Relaxed structures: LuCoMnSi2

Films of LuCoMnSi2 with (100) faces were cut to different thicknesses. Each has the bulk's composition, and bare surfaces. The in-plane lattice was held at the bulk's, and all atoms relaxed.

The (100) surface of LuCoMnSi2 (I-4m2), 3.9 Å film, spin-polarized, relaxed in PBE:
10
Lattice="3.8616 0 0 0 9.895 0 0 0 14.9309" pbc="T T F"
Si 1.931 0.914 5.865
Mn 0 2.42 5.894
Si 1.931 8.454 6.728
Lu 1.931 5.374 6.986
Co 1.931 2.628 7.452
Co 0 7.575 7.479
Lu 0 0.426 7.945
Si 0 3.507 8.202
Mn 1.931 7.367 9.037
Si 0 5.862 9.066

The (100) surface of LuCoMnSi2 (I-4m2), 5.8 Å film, spin-polarized, relaxed in PBE:
15
Lattice="3.8616 0 0 0 9.895 0 0 0 16.8619" pbc="T T F"
Si 1.931 8.613 6.386
Si 1.931 1.15 6.456
Mn 0 2.477 6.484
Lu 1.931 5.063 6.594
Co 0 7.445 6.659
Co 1.931 2.477 8.431
Si 0 3.756 8.431
Si 0 6.125 8.431
Mn 1.931 7.432 8.431
Lu 0 9.873 8.431
Co 0 7.445 10.203
Lu 1.931 5.063 10.267
Si 1.931 1.15 10.406
Mn 0 2.477 10.378
Si 1.931 8.613 10.476

The (100) surface of LuCoMnSi2 (I-4m2), 7.7 Å film, spin-polarized, relaxed in PBE:
20
Lattice="3.8616 0 0 0 9.895 0 0 0 18.7928" pbc="T T F"
Si 1.931 1.123 6.33
Mn 0 2.484 6.441
Si 1.931 8.543 6.378
Lu 1.931 5.19 6.689
Co 0 7.408 6.809
Co 1.931 2.5 8.28
Lu 0 9.863 8.305
Si 0 3.757 8.432
Mn 1.931 7.411 8.462
Si 0 6.144 8.659
Si 1.931 1.196 10.134
Mn 0 2.464 10.33
Si 1.931 8.705 10.361
Lu 1.931 4.915 10.488
Co 0 7.447 10.513
Co 1.931 2.461 11.983
Lu 0 0.242 12.104
Si 0 3.595 12.415
Mn 1.931 7.431 12.352
Si 0 6.071 12.462
